Relaxed structures: PbHgSe2

The crystal structure of PbHgSe2 was changed from P3m1 to P-3m1, R-3m or Pnma. The composition was held, and the atoms and the lattice relaxed within each structure's symmetry.

PbHgSe2 (P3m1), relaxed in r2SCAN (VASP):
{"group": "P3m1", "cell": {"a": 4.349, "c": 7.368}, "sites": [["Hg", "1b", "1/3", "2/3", 0.9587], ["Pb", "1a", 0, 0, 0.5161], ["Se", "1b", "1/3", "2/3", 0.3185], ["Se", "1c", "2/3", "1/3", 0.8156]]}

PbHgSe2 (P-3m1), unstable to distortion according to a learned potential, relaxed in PBEsol (GPAW):
{"group": "P-3m1", "cell": {"a": 4.141, "c": 6.986}, "sites": [["Hg", "1a", 0, 0, 0], ["Pb", "1b", 0, 0, 0.5], ["Se", "2d", "1/3", "2/3", 0.2279]]}

PbHgSe2 (R-3m), unstable to distortion according to a learned potential, relaxed in r2SCAN (VASP):
{"group": "R-3m", "cell": {"a": 4.238, "c": 20.412}, "sites": [["Hg", "3a", 0, 0, 0], ["Pb", "3b", 0, 0, 0.5], ["Se", "6c", 0, 0, 0.2562]]}

PbHgSe2 (Pnma), relaxed in PBEsol (GPAW):
{"group": "Pnma", "cell": {"a": 7.443, "b": 4.121, "c": 14.027}, "sites": [["Hg", "4c", 0.1161, 0.25, 0.9055], ["Pb", "4c", 0.0958, 0.75, 0.653], ["Se", "4c", 0.0992, 0.75, 0.2368], ["Se", "4c", 0.2158, 0.25, 0.4832]]}
